Relaxed structures: NbPt2S6

In NbPt2S6, every S atom was replaced by Se or Te. Each began in the structure of NbPt2S6, and the atoms and the lattice relaxed within its symmetry.

NbPt2Se6 (C2/m), held on the lattice of NbPt2S6, relaxed in PBE+D3(BJ) (VASP):
{"group": "C2/m", "cell": {"a": 12.293, "b": 3.51, "c": 8.062, "beta": 103.11}, "sites": [["Nb", "2b", 0, 0.5, 0], ["Pt", "4i", 0.1573, 0, 0.3036], ["Se", "4i", 0.0126, 0.5, 0.3204], ["Se", "4i", 0.1503, 0, 0.9877], ["Se", "4i", 0.1933, 0, 0.6382]]}
